Relaxed structures: LaYAl2O6

Biaxial strain was applied to LaYAl2O6 in the (001) plane. Positive strain is tensile. The atoms and the rest of the lattice relaxed, so that the only stress is the imposed one.

LaYAl2O6 (I-42m), unstable to distortion according to a learned potential, relaxed in PBE (GPAW):
{"group": "I-42m", "cell": {"a": 5.326, "c": 7.615}, "sites": [["Al", "4d", 0, 0.5, 0.25], ["La", "2a", 0, 0, 0], ["O", "4c", 0, 0.5, 0], ["O", "8i", 0.1978, 0.1978, 0.7374], ["Y", "2b", 0, 0, 0.5]]}

LaYAl2O6 (I-42m), -1% biaxial strain in the (001) plane, relaxed in PBE (GPAW):
{"group": "I-42m", "cell": {"a": 5.272, "c": 7.673}, "sites": [["Al", "4d", 0, 0.5, 0.25], ["La", "2a", 0, 0, 0], ["O", "4c", 0, 0.5, 0], ["O", "8i", 0.1976, 0.1976, 0.7371], ["Y", "2b", 0, 0, 0.5]]}

LaYAl2O6 (I-42m), -2% biaxial strain in the (001) plane, relaxed in PBE (GPAW):
{"group": "I-42m", "cell": {"a": 5.219, "c": 7.734}, "sites": [["Al", "4d", 0, 0.5, 0.25], ["La", "2a", 0, 0, 0], ["O", "4c", 0, 0.5, 0], ["O", "8i", 0.1972, 0.1972, 0.7367], ["Y", "2b", 0, 0, 0.5]]}

LaYAl2O6 (I-42m), -3% biaxial strain in the (001) plane, other dimensions held, relaxed in PBE (GPAW):
{"group": "I-42m", "cell": {"a": 5.166, "c": 7.615}, "sites": [["Al", "4d", 0, 0.5, 0.25], ["La", "2a", 0, 0, 0], ["O", "4c", 0, 0.5, 0], ["O", "8i", 0.1985, 0.1985, 0.7369], ["Y", "2b", 0, 0, 0.5]]}
